Trigonal Ba2Ni2Pt from first principles

This crystal was derived from Sr2Ni3 (P-3m1) by replacing Sr by Ba, then replacing 33.3% of the Ni by Pt in an ordered pattern.

Method
The geometry is from r2SCAN (our DFT code, 500 eV cutoff) under symmetry constraints. Values from the hybrid HSE06 (our DFT code), PBEsol (our DFT code) and the machine-learned potential PET-OMat-S follow a separate relaxation.

Computing times, on virtual CPUs of a shared AMD EPYC server
Method | k-points | One run
r2SCAN (our DFT code) | 10×10×4 | 40 s on 1 CPU
r2SCAN (VASP) | 10×10×4 | not given
PBEsol (our DFT code) | 10×10×4 | 38 s on 1 CPU
LAK (VASP) | 10×10×4 | not given
rMS-RPBEl (VASP) | 10×10×4 | not given
HISS (our DFT code) | 8×8×3 | 37 s on 4 CPUs
HSE06 (our DFT code) | 8×8×3 | 32 s on 4 CPUs
PET-OMat-S | n/a | under 1 s on 1 CPU
One run is the wall time to compute the 5-atom cell from scratch, at fixed geometry with those k-points, plus any analysis of its bands, orbitals and charges, which differs between methods.

The properties listed below are for a state with no moment on Ni. HSE06 tends to make a metal's bands too wide and its moments too large, so a GGA is often nearer to measurement. The density of states is a broadened average over interpolated bands, and can be 20% or more from the value at the Fermi level itself.

Properties
Property | r2SCAN | HSE06 | PBEsol | PET-OMat-S
Formation energy (eV/atom) | −0.310 | −0.298 | −0.293 | −0.276
Volume per atom (Å³) | 30.02 | 30.00 | 28.84 | 30.52
Bulk modulus (GPa) | n/a | 31 | 34 | n/a
Density of states within 0.4 eV of E_F (states/eV per atom) | 0.80 | 0.59 | 0.88 | n/a
Shear modulus (GPa) | n/a | n/a | 11 | n/a

It has no band gap in r2SCAN. It has none in HISS or HSE06 either.

Stability
At 0 K, r2SCAN finds no imaginary vibration at the zone centre, though local-orbital PBEsol in the program SIESTA finds almost no stiffness against one strain. Its r2SCAN energy of mixing from Ba2Ni3 and Ba2Pt3 in the P-3m1 structure is −84 meV/atom.

Structure
The crystal is trigonal (P-3m1). Its primitive cell in fractional coordinates:
a, b, c = 4.333, 4.333, 9.232 Å; α, β, γ = 90°, 90°, 120°
Pt 0 0 0
Ni 0.3333 0.6667 0.9701
Ni 0.6667 0.3333 0.0299
Ba 0.3333 0.6667 0.264
Ba 0.6667 0.3333 0.736